Cd2Sn2S3Te (Pmmm)

This crystal was built from Pb2Sn2S3Te (Pmmm; itself made from PbSnSeTe by substitution) by replacing Pb by Cd.

Structure relaxed by PBE in the program GPAW. Relaxed separately: the machine-learned potential PET-OMat-S.

Computing times, on virtual CPUs of a shared server
Method | k-points | One run
PBE (GPAW) | 9×7×5 | 3.9 min on 2 CPUs
PET-OMat-S | n/a | under 1 s on 1 CPU
One run is the wall time to compute the 8-atom cell from scratch, at fixed geometry with those k-points, plus any analysis of its bands, orbitals and charges, which differs between methods.

A machine-learned potential finds that this structure, once disturbed, distorts and gains at least 37 meV per atom. The density of states is a broadened average over interpolated bands, and can be 20% or more from the value at the Fermi level itself. The formation energy's elemental references include the S8 molecule.

Method | Formation energy (eV/atom) | Volume per atom (Å³) | Density of states at E_F (states/eV per atom)
PBE | −0.373 | 24.65 | 0.20
PET-OMat-S | −0.374 | 24.89 | n/a

It has no band gap in PBE.

At 0 K, PET-OMat-S finds it unstable, with imaginary vibration at the zone centre (down to 86i cm⁻¹).

{"space_group": "Pmmm (No. 47)", "abc_angstrom": [4.072, 5.938, 8.155], "angles": [90, 90, 90], "sites": [["S", "2r", 0, 0.5, 0.2512], ["S", "1d", 0.5, 0, 0.5], ["Sn", "1f", 0.5, 0.5, 0], ["Sn", "1h", 0.5, 0.5, 0.5], ["Te", "1b", 0.5, 0, 0], ["Cd", "2q", 0, 0, 0.2714]]}